Relaxed structures: TiMoVN3

Hydrostatic pressure was applied to TiMoVN3. The atoms and the lattice relaxed at each pressure.

TiMoVN3 (Imm2), unstable to distortion according to a learned potential, relaxed in LDA (SIESTA):
{"group": "Imm2", "cell": {"a": 2.918, "b": 4.179, "c": 8.954}, "sites": [["Mo", "2b", 0, 0.5, 0.9946], ["N", "2a", 0, 0, 0.3229], ["N", "2a", 0, 0, 0.6754], ["N", "2a", 0, 0, 0.9996], ["Ti", "2b", 0, 0.5, 0.6625], ["V", "2b", 0, 0.5, 0.345]]}

TiMoVN3 (Imm2), at 3 GPa, relaxed in r2SCAN (VASP):
{"group": "Imm2", "cell": {"a": 2.944, "b": 4.203, "c": 9.091}, "sites": [["Mo", "2b", 0, 0.5, 0.9915], ["N", "2a", 0, 0, 0.0023], ["N", "2a", 0, 0, 0.3202], ["N", "2a", 0, 0, 0.6741], ["Ti", "2b", 0, 0.5, 0.6626], ["V", "2b", 0, 0.5, 0.3493]]}

TiMoVN3 (Imm2), at 3 GPa, relaxed in PBEsol (VASP):
{"group": "Imm2", "cell": {"a": 2.923, "b": 4.183, "c": 8.982}, "sites": [["Mo", "2b", 0, 0.5, 0.9941], ["N", "2a", 0, 0, 0], ["N", "2a", 0, 0, 0.3226], ["N", "2a", 0, 0, 0.6748], ["Ti", "2b", 0, 0.5, 0.6626], ["V", "2b", 0, 0.5, 0.3459]]}

TiMoVN3 (Imm2), at 3 GPa, relaxed in LDA (SIESTA):
{"group": "Imm2", "cell": {"a": 2.91, "b": 4.168, "c": 8.927}, "sites": [["Mo", "2b", 0, 0.5, 0.9949], ["N", "2a", 0, 0, 0.3231], ["N", "2a", 0, 0, 0.6756], ["N", "2a", 0, 0, 0.9995], ["Ti", "2b", 0, 0.5, 0.6626], ["V", "2b", 0, 0.5, 0.3443]]}

TiMoVN3 (Imm2), at 6 GPa, relaxed in r2SCAN (VASP):
{"group": "Imm2", "cell": {"a": 2.935, "b": 4.192, "c": 9.061}, "sites": [["Mo", "2b", 0, 0.5, 0.9918], ["N", "2a", 0, 0, 0.0021], ["N", "2a", 0, 0, 0.3204], ["N", "2a", 0, 0, 0.6744], ["Ti", "2b", 0, 0.5, 0.6626], ["V", "2b", 0, 0.5, 0.3488]]}

TiMoVN3 (Imm2), at 6 GPa, relaxed in PBEsol (VASP):
{"group": "Imm2", "cell": {"a": 2.915, "b": 4.172, "c": 8.952}, "sites": [["Mo", "2b", 0, 0.5, 0.9944], ["N", "2a", 0, 0, 0.3228], ["N", "2a", 0, 0, 0.6751], ["N", "2a", 0, 0, 0.9999], ["Ti", "2b", 0, 0.5, 0.6626], ["V", "2b", 0, 0.5, 0.3453]]}

TiMoVN3 (Imm2), at 6 GPa, relaxed in LDA (SIESTA):
{"group": "Imm2", "cell": {"a": 2.902, "b": 4.158, "c": 8.9}, "sites": [["Mo", "2b", 0, 0.5, 0.9951], ["N", "2a", 0, 0, 0.3231], ["N", "2a", 0, 0, 0.6759], ["N", "2a", 0, 0, 0.9994], ["Ti", "2b", 0, 0.5, 0.6625], ["V", "2b", 0, 0.5, 0.344]]}

TiMoVN3 (Imm2), at 9 GPa, relaxed in r2SCAN (VASP):
{"group": "Imm2", "cell": {"a": 2.926, "b": 4.182, "c": 9.033}, "sites": [["Mo", "2b", 0, 0.5, 0.9921], ["N", "2a", 0, 0, 0.002], ["N", "2a", 0, 0, 0.3204], ["N", "2a", 0, 0, 0.6747], ["Ti", "2b", 0, 0.5, 0.6625], ["V", "2b", 0, 0.5, 0.3483]]}

TiMoVN3 (Imm2), at 9 GPa, relaxed in PBEsol (VASP):
{"group": "Imm2", "cell": {"a": 2.907, "b": 4.162, "c": 8.926}, "sites": [["Mo", "2b", 0, 0.5, 0.9946], ["N", "2a", 0, 0, 0.3227], ["N", "2a", 0, 0, 0.6753], ["N", "2a", 0, 0, 0.9998], ["Ti", "2b", 0, 0.5, 0.6625], ["V", "2b", 0, 0.5, 0.3451]]}

TiMoVN3 (Imm2), at 9 GPa, relaxed in LDA (SIESTA):
{"group": "Imm2", "cell": {"a": 2.895, "b": 4.147, "c": 8.874}, "sites": [["Mo", "2b", 0, 0.5, 0.9953], ["N", "2a", 0, 0, 0.3231], ["N", "2a", 0, 0, 0.6758], ["N", "2a", 0, 0, 0.9993], ["Ti", "2b", 0, 0.5, 0.6626], ["V", "2b", 0, 0.5, 0.3438]]}
